Computed properties of Sr4SbAs3H4 (Cm)

This crystal was modelled from SrAsH (P21/m) by replacing 25% of the As by Sb in an ordered pattern.

Method
Our DFT code relaxed the cell in r2SCAN, with our DFT code's soft PAW datasets, plane waves to 500 eV, Gaussian smearing of 0.02 eV. A copy was also relaxed with the hybrid HSE06 (our DFT code) and PBEsol (our DFT code).

Computing times, on virtual CPUs of a shared AMD EPYC server
Method | k-points | One run
r2SCAN (our DFT code) | 5×5×4 | 2.5 min on 1 CPU
PBEsol (our DFT code) | 5×5×4 | 76 s on 1 CPU
ωB97X (VASP) | 3×3×2 | not given
HSE06 (our DFT code) | 3×3×2 | 1.8 min on 1 CPU
One run is the wall time to compute the 12-atom cell from scratch, at fixed geometry with those k-points, plus any analysis of its bands, orbitals and charges, which differs between methods. Semilocal runs correct the energies, forces and stresses of HSE06 (our DFT code) for a coarse k-mesh, and a single run's time leaves them out.

Spin-orbit coupling is left out of the properties listed below, though the crystal holds Sb. The HSE06 k-mesh is coarse, which can put its gap about 0.05 eV off.

Structure
Monoclinic, Cm (No. 8), with a = 8.910 Å, b = 9.709 Å, c = 7.438 Å, β = 119.0°
H 2a (0.704, 0, 0.621), 2a (0.197, 0, 0.595), 4b (0.053, 0.250, 0.386)
Sb 2a (0.118, 0, 0.768)
As 2a (0.622, 0, 0.762), 4b (0.128, 0.249, 0.238)
Sr 2a (0.877, 0, 0.242), 2a (0.391, 0, 0.273), 4b (0.364, 0.245, 0.745)

Properties
Band gap (eV): r2SCAN gives 0.75, HSE06 gives 1.06, PBEsol gives 0.20
Formation energy (eV/atom): r2SCAN gives −0.825, HSE06 gives −0.758, PBEsol gives −0.688
Volume per atom (Å³): r2SCAN gives 23.45, HSE06 gives 23.44, PBEsol gives 22.32
Bulk modulus (GPa): PBEsol gives 35
Harmonic-mean electron mass (m_e): r2SCAN gives 0.449, HSE06 gives 0.437
Harmonic-mean hole mass (m_e): r2SCAN gives 0.29, HSE06 gives 0.27

In r2SCAN the gap is indirect; the valence edge is mainly As p and Sb p. ωB97X typically makes a semiconductor's gap 4.2 eV too wide. The hybrid ωB97X in the program VASP disagrees on the band gap, giving 5.19 eV.

Stability
At 0 K, r2SCAN finds no imaginary vibration at the zone centre. Its r2SCAN energy of mixing from SrAsH and SrSbH in the P21/m structure is +12 meV/atom.